Relaxed structures: W3SnS4Se4

In W3SnS4Se4, one S atom in 8 (site 1 of 4) was replaced by P, Cl or As. All runs used one cell of 24 atoms, in which the atoms and the lattice relaxed.

W3SnS4Se4 (Pm), relaxed in r2SCAN+D3(BJ):
{"group": "Pm", "cell": {"a": 5.969, "b": 3.303, "c": 12.611, "beta": 90.17}, "sites": [["S", "1a", 0.6364, 0, 0.8767], ["S", "1b", 0.1893, 0.5, 0.6315], ["S", "1b", 0.1904, 0.5, 0.8777], ["S", "1b", 0.8336, 0.5, 0.1276], ["Se", "1a", 0.3342, 0, 0.1157], ["Se", "1a", 0.3352, 0, 0.3736], ["Se", "1a", 0.6425, 0, 0.6186], ["Se", "1b", 0.8354, 0.5, 0.3771], ["Sn", "1b", 0.8427, 0.5, 0.7579], ["W", "1a", 0.329, 0, 0.7535], ["W", "1a", 0.6703, 0, 0.2453], ["W", "1b", 0.1611, 0.5, 0.2448]]}

W3SnS4Se4 (Pm), relaxed in rVV10:
{"group": "Pm", "cell": {"a": 6.115, "b": 3.353, "c": 12.662, "beta": 90.18}, "sites": [["S", "1a", 0.1918, 0, 0.6306], ["S", "1a", 0.1934, 0, 0.8795], ["S", "1a", 0.8345, 0, 0.1263], ["S", "1b", 0.6292, 0.5, 0.8788], ["Se", "1a", 0.8364, 0, 0.3786], ["Se", "1b", 0.3352, 0.5, 0.1139], ["Se", "1b", 0.336, 0.5, 0.3746], ["Se", "1b", 0.6365, 0.5, 0.6155], ["Sn", "1a", 0.8444, 0, 0.7591], ["W", "1a", 0.1609, 0, 0.2444], ["W", "1b", 0.3306, 0.5, 0.7539], ["W", "1b", 0.6713, 0.5, 0.2449]]}

W3SnS4Se4 (Pm), relaxed in HSE06+D3(BJ):
{"group": "Pm", "cell": {"a": 5.876, "b": 3.24, "c": 12.144, "beta": 90.08}, "sites": [["S", "1a", 0.6375, 0, 0.8809], ["S", "1b", 0.1875, 0.5, 0.6262], ["S", "1b", 0.1895, 0.5, 0.882], ["S", "1b", 0.8341, 0.5, 0.1227], ["Se", "1a", 0.3347, 0, 0.3792], ["Se", "1a", 0.3347, 0, 0.1111], ["Se", "1a", 0.6443, 0, 0.6135], ["Se", "1b", 0.8354, 0.5, 0.3823], ["Sn", "1b", 0.8436, 0.5, 0.7585], ["W", "1a", 0.3277, 0, 0.7529], ["W", "1a", 0.6697, 0, 0.2455], ["W", "1b", 0.1612, 0.5, 0.2451]]}

P substituting for S (site 1 of 4) in W3SnS4Se4 (Pm), 1 in 8, relaxed in r2SCAN+D3(BJ):
24
Lattice="0 -6.6503 0 5.9853 -3.3251 0.0062 0.017 3.3251 12.4647" pbc="T T T"
Se 3.986 -8.315 1.418
Se 3.986 -4.985 1.418
P 0.997 -6.65 1.582
S 0.997 -3.325 1.567
W 5.024 -6.65 3.023
W 1.974 -4.988 3.025
W 5.026 -3.325 3.027
W 1.974 -1.663 3.025
Se 3.99 -4.999 4.647
Se 3.99 -1.651 4.647
Se 0.974 -3.325 4.691
Se 0.992 0 4.694
Se 2.155 -4.986 7.718
Se 2.155 -1.665 7.718
S 4.854 -6.65 7.888
S 4.856 -3.325 7.889
W 4.026 -4.99 9.422
W 4.026 -1.66 9.422
Sn 0.964 -3.325 9.466
Sn 0.966 0 9.464
S 4.86 -3.325 10.976
S 2.194 -1.662 10.972
S 4.865 0 10.98
S 2.194 1.662 10.972

P substituting for S (site 1 of 4) in W3SnS4Se4 (Pm), 1 in 8, relaxed in rVV10:
24
Lattice="0 -6.747 0 6.1347 -3.3735 0.0185 0.043 3.3735 12.5344" pbc="T T T"
Se 4.092 -8.436 1.423
Se 4.092 -5.058 1.423
P 1.032 -6.747 1.588
S 1.03 -3.374 1.574
W 5.161 -6.747 3.054
W 2.029 -5.06 3.051
W 5.167 -3.374 3.056
W 2.029 -1.687 3.051
Se 4.095 -5.071 4.701
Se 0.998 -3.374 4.745
Se 4.095 -1.676 4.701
Se 1.02 0 4.75
Se 2.26 -5.055 7.721
Se 2.26 -1.692 7.721
S 4.97 -6.747 7.922
S 4.985 -3.374 7.918
W 4.133 -5.054 9.473
Sn 0.985 -3.374 9.534
W 4.133 -1.693 9.473
Sn 0.996 0 9.529
S 4.98 -3.374 11.061
S 2.31 -1.687 11.054
S 4.971 0 11.059
S 2.31 1.687 11.054

P substituting for S (site 1 of 4) in W3SnS4Se4 (Pm), 1 in 8, relaxed in HSE06+D3(BJ):
24
Lattice="0 -6.5229 0 5.8889 -3.2615 0.0095 0.0242 3.2615 11.9743" pbc="T T T"
Se 3.926 -8.158 1.307
Se 3.926 -4.888 1.307
P 0.987 -6.523 1.435
S 0.985 -3.261 1.442
W 4.947 -6.523 2.91
W 1.949 -4.893 2.906
W 4.952 -3.261 2.912
W 1.949 -1.63 2.906
Se 3.93 -4.902 4.536
Se 3.93 -1.621 4.536
Se 0.961 -3.261 4.572
Se 0.979 0 4.572
Se 2.114 -4.895 7.354
Se 2.114 -1.628 7.354
S 4.792 -6.523 7.513
S 4.791 -3.261 7.515
W 3.971 -4.896 9.049
W 3.971 -1.627 9.049
Sn 0.951 -3.261 9.101
Sn 0.946 0 9.106
S 4.786 -3.261 10.606
S 2.151 -1.63 10.604
S 4.798 0 10.609
S 2.151 1.63 10.604

Cl substituting for S (site 1 of 4) in W3SnS4Se4 (Pm), 1 in 8, relaxed in r2SCAN+D3(BJ):
24
Lattice="0 -6.6437 0 5.9846 -3.3219 0.0029 0.01 3.3219 12.4568" pbc="T T T"
Se 3.994 -8.299 1.435
Se 3.994 -4.989 1.435
Cl 1.003 -6.644 1.517
S 0.995 -3.322 1.582
W 5.034 -6.644 3.071
W 2.001 -4.941 3.061
W 4.98 -3.322 3.064
W 2.001 -1.703 3.061
Se 3.981 -4.975 4.695
Se 1.018 -3.322 4.738
Se 3.981 -1.668 4.695
Se 0.996 0 4.666
Se 2.131 -4.99 7.701
Se 2.131 -1.654 7.701
S 4.85 -6.644 7.858
S 4.853 -3.322 7.861
W 4.014 -4.982 9.384
Sn 0.959 -3.322 9.421
W 4.014 -1.662 9.384
Sn 0.953 0 9.439
S 4.852 -3.322 10.938
S 2.17 -1.664 10.94
S 4.859 0 10.932
S 2.17 1.664 10.94

Cl substituting for S (site 1 of 4) in W3SnS4Se4 (Pm), 1 in 8, relaxed in rVV10:
24
Lattice="0 -6.7304 0 6.1353 -3.3652 0.0049 0.0145 3.3652 12.5363" pbc="T T T"
Se 4.089 -8.407 1.425
Se 4.089 -5.054 1.425
Cl 1.026 -6.73 1.501
S 1.015 -3.365 1.574
W 5.165 -6.73 3.088
W 2.044 -5.003 3.074
W 5.106 -3.365 3.082
W 2.044 -1.728 3.074
Se 4.075 -5.041 4.738
Se 4.075 -1.69 4.738
Se 1.015 0 4.709
Se 1.039 -3.365 4.787
Se 2.225 -5.056 7.707
Se 2.225 -1.674 7.707
S 4.962 -6.73 7.902
S 4.967 -3.365 7.908
W 4.109 -5.047 9.449
W 4.109 -1.683 9.449
Sn 0.978 -3.365 9.499
Sn 0.973 0 9.525
S 4.953 -3.365 11.03
S 2.275 -1.687 11.04
S 4.964 0 11.022
S 2.275 1.687 11.04

Cl substituting for S (site 1 of 4) in W3SnS4Se4 (Pm), 1 in 8, relaxed in HSE06+D3(BJ):
24
Lattice="0 -6.5265 0 5.8704 -3.2632 0.0061 0.0167 3.2632 11.9753" pbc="T T T"
Se 3.919 -8.153 1.32
Se 3.919 -4.9 1.32
Cl 0.982 -6.526 1.41
S 0.978 -3.263 1.461
W 4.936 -6.526 2.961
W 1.958 -4.869 2.951
W 4.899 -3.263 2.955
W 1.958 -1.658 2.951
Se 3.906 -4.885 4.594
Se 0.999 -3.263 4.629
Se 3.906 -1.641 4.594
Se 0.977 0 4.58
Se 2.074 -4.906 7.339
Se 2.074 -1.621 7.339
S 4.779 -6.526 7.484
S 4.781 -3.263 7.489
W 3.951 -4.895 9.005
W 3.951 -1.632 9.005
Sn 0.957 -3.263 9.055
Sn 0.947 0 9.079
S 4.782 0 10.549
S 4.77 -3.263 10.557
S 2.12 -1.635 10.574
S 2.12 1.635 10.574

As substituting for S (site 1 of 4) in W3SnS4Se4 (Pm), 1 in 8, relaxed in r2SCAN+D3(BJ):
24
Lattice="0 -6.6607 0 5.9965 -3.3304 0.0073 0.0192 3.3304 12.4525" pbc="T T T"
Se 3.998 -8.327 1.433
As 1.003 -6.661 1.427
Se 3.998 -4.995 1.433
S 1.002 -3.33 1.584
W 5.038 -6.661 3.037
W 1.993 -4.975 3.037
W 5.015 -3.33 3.042
W 1.993 -1.685 3.037
Se 4 -5.008 4.662
Se 0.978 -3.33 4.706
Se 4 -1.653 4.662
Se 0.997 0 4.661
Se 2.158 -4.992 7.711
Se 2.158 -1.668 7.711
S 4.863 -6.661 7.885
S 4.859 -3.33 7.879
W 4.031 -4.998 9.414
W 4.031 -1.663 9.414
Sn 0.963 0 9.449
Sn 0.97 -3.33 9.468
S 4.868 -3.33 10.966
S 2.202 -1.656 10.965
S 4.866 0 10.972
S 2.202 1.656 10.965

As substituting for S (site 1 of 4) in W3SnS4Se4 (Pm), 1 in 8, relaxed in rVV10:
24
Lattice="0 -6.7581 0 6.1464 -3.379 0.0202 0.0465 3.379 12.5299" pbc="T T T"
Se 4.106 -8.448 1.44
As 1.04 -6.758 1.417
Se 4.106 -5.068 1.44
S 1.036 -3.379 1.593
W 5.177 -6.758 3.071
W 2.051 -5.047 3.067
W 5.154 -3.379 3.075
W 2.051 -1.711 3.067
Se 4.106 -5.08 4.72
Se 4.106 -1.678 4.72
Se 1.025 0 4.715
Se 1.004 -3.379 4.764
Se 2.266 -5.062 7.719
Se 2.266 -1.696 7.719
S 4.985 -6.758 7.925
S 4.982 -3.379 7.918
W 4.137 -5.07 9.473
Sn 0.996 -3.379 9.542
W 4.137 -1.688 9.473
Sn 0.99 0 9.516
S 4.984 -3.379 11.055
S 2.317 -1.678 11.054
S 4.978 0 11.062
S 2.317 1.678 11.054

As substituting for S (site 1 of 4) in W3SnS4Se4 (Pm), 1 in 8, relaxed in HSE06+D3(BJ):
24
Lattice="0 -6.5305 0 5.899 -3.2653 0.0124 0.0302 3.2653 11.9679" pbc="T T T"
Se 3.938 -8.166 1.322
As 0.994 -6.531 1.291
Se 3.938 -4.895 1.322
S 0.991 -3.265 1.458
W 4.96 -6.531 2.925
W 1.969 -4.881 2.92
W 4.943 -3.265 2.929
W 1.969 -1.65 2.92
Se 0.984 0 4.548
Se 3.94 -4.908 4.552
Se 0.965 -3.265 4.586
Se 3.94 -1.622 4.552
Se 2.122 -4.893 7.35
Se 2.122 -1.637 7.35
S 4.801 -6.531 7.517
S 4.799 -3.265 7.511
W 3.977 -4.9 9.048
W 3.977 -1.63 9.048
Sn 0.954 -3.265 9.11
Sn 0.949 0 9.091
S 4.799 -3.265 10.602
S 2.161 -1.622 10.601
S 4.797 0 10.609
S 2.161 1.622 10.601
